Relaxed structures: La2O3

A uniaxial stress strained La2O3 along [11-20]. Positive strain is tensile. The atoms and the rest of the lattice relaxed, so that the only stress is the imposed one.

La2O3 (P-3m1), -2% uniaxial strain along [11-20], relaxed in PBEsol (VASP):
{"group": "C2/m", "cell": {"a": 6.849, "b": 3.827, "c": 6.071, "beta": 90.86}, "sites": [["La", "4i", 0.1614, 0.5, 0.2458], ["O", "2a", 0, 0, 0], ["O", "4i", 0.1653, 0.5, 0.6453]]}

La2O3 (P-3m1), -2% uniaxial strain along [11-20], relaxed in LAK (VASP):
{"group": "C2/m", "cell": {"a": 6.953, "b": 3.881, "c": 6.282, "beta": 91.06}, "sites": [["La", "4i", 0.1606, 0.5, 0.2478], ["O", "2a", 0, 0, 0], ["O", "4i", 0.1655, 0.5, 0.6455]]}

La2O3 (P-3m1), -1% uniaxial strain along [11-20], relaxed in LAK (VASP):
{"group": "C2/m", "cell": {"a": 6.902, "b": 3.921, "c": 6.266, "beta": 90.47}, "sites": [["La", "4i", 0.1642, 0.5, 0.2475], ["O", "2a", 0, 0, 0], ["O", "4i", 0.1659, 0.5, 0.6457]]}

La2O3 (P-3m1), +1% uniaxial strain along [11-20], relaxed in LAK (VASP):
{"group": "C2/m", "cell": {"a": 6.819, "b": 4.0, "c": 6.236, "beta": 90.48}, "sites": [["La", "4i", 0.1692, 0.5, 0.7525], ["O", "2a", 0, 0, 0], ["O", "4i", 0.1674, 0.5, 0.3538]]}

La2O3 (P-3m1), +2% uniaxial strain along [11-20], relaxed in PBEsol (VASP):
{"group": "C2/m", "cell": {"a": 6.687, "b": 3.983, "c": 6.008, "beta": 90.8}, "sites": [["La", "4i", 0.1716, 0.5, 0.7546], ["O", "2a", 0, 0, 0], ["O", "4i", 0.1681, 0.5, 0.3532]]}

La2O3 (P-3m1), +2% uniaxial strain along [11-20], relaxed in LAK (VASP):
{"group": "C2/m", "cell": {"a": 6.777, "b": 4.04, "c": 6.226, "beta": 91.01}, "sites": [["La", "4i", 0.1723, 0.5, 0.7523], ["O", "2a", 0, 0, 0], ["O", "4i", 0.168, 0.5, 0.3537]]}

La2O3 (P-3m1), +2% uniaxial strain along [11-20], other dimensions held, relaxed in PBEsol (VASP):
{"group": "C2/m", "cell": {"a": 6.763, "b": 3.983, "c": 6.036, "beta": 90.0}, "sites": [["La", "4i", 0.169, 0.5, 0.7538], ["O", "2a", 0, 0, 0], ["O", "4i", 0.1675, 0.5, 0.3534]]}

La2O3 (P-3m1), +2% uniaxial strain along [11-20], other dimensions held, relaxed in LAK (VASP):
{"group": "C2/m", "cell": {"a": 6.86, "b": 4.04, "c": 6.249, "beta": 90.0}, "sites": [["La", "4i", 0.1688, 0.5, 0.7516], ["O", "2a", 0, 0, 0], ["O", "4i", 0.1676, 0.5, 0.3538]]}
